PbRhF6 (R-3m)

PbRhF6 was built from BaRhF6 (R-3m) by replacing Ba by Pb.

How was it computed?
r2SCAN: meta-GGA DFT (VASP), gave the structure
PBEsol: plane-wave DFT (VASP), relaxed for itself
SevenNet-0: machine-learned potential, relaxed for itself

Computing times, on virtual CPUs of a shared Intel Xeon server
Method | k-points | One run
r2SCAN (VASP) | 8×8×8 | not given
r2SCAN (GPAW) | 8×8×8 | 7.3 min on 8 CPUs
PBEsol (VASP) | 8×8×8 | not given
TM (VASP) | 8×8×8 | not given
HSE06 (VASP) | 4×4×4 | not given
SevenNet-0 | n/a | under 1 s on 1 CPU
PBEsol+DMFT (w2dynamics) | 8×8×8 | not given
One run is the wall time to compute the 8-atom cell from scratch, at fixed geometry with those k-points, plus any analysis of its bands, orbitals and charges, which differs between methods. DMFT's k-points and times are for primitive cells, which can have fewer atoms, and one run covers its bands and all the iterations of its loop.

A machine-learned potential finds that this structure, once disturbed, distorts and gains at least 17 meV per atom. r2SCAN often misses the gap of magnetic compounds like this one. The density of states is a broadened average over interpolated bands, and can be 20% or more from the value at the Fermi level itself. Bulk PbRhF6 was computed with parallel spins. At its relaxed geometry under PBEsol, one antiparallel start ends about 35 meV per magnetic atom higher, and no other order was tried.

What does the calculation predict?
Method | Formation energy (eV/atom) | Spin moment per atom (μB) | Volume per atom (Å³) | Density of states at E_F (states/eV per atom)
r2SCAN | −2.075 | 0.13 | 13.30 | 0.69
PBEsol | −1.855 | 0.12 | 13.19 | 0.75
SevenNet-0 | −1.809 | n/a | 13.89 | n/a

It has no band gap in r2SCAN, and the states at the Fermi level are mainly Rh d and F p. Dynamical mean-field theory (PBEsol+DMFT in w2dynamics; U = 4.5 eV and J = 0.67 eV on Rh d; a static U of 12 eV on F p) describes the paramagnet at 600 K. Such results depend on U and J, and a gap is typically 0.6 eV off. The paramagnet is an insulator, whose states are 73% Rh d just below the gap and 88% just above. It has a gap of about 0.9 eV and unscreened d moments of up to 0.9 μB.

What is known of its stability?
At 0 K, SevenNet-0 finds it unstable, with imaginary vibration at the zone centre (down to 57i cm⁻¹).

Where are the atoms?
data_PbRhF6
_symmetry_space_group_name_H-M 'R-3m'
_symmetry_Int_Tables_number 166
_cell_length_a 7.248
_cell_length_b 7.248
_cell_length_c 7.018
_cell_angle_alpha 90
_cell_angle_beta 90
_cell_angle_gamma 120
loop_
_atom_site_label
_atom_site_fract_x
_atom_site_fract_y
_atom_site_fract_z
F1 0.4268 0.2134 0.0027
Rh1 0 0 0.5
Pb1 0 0 0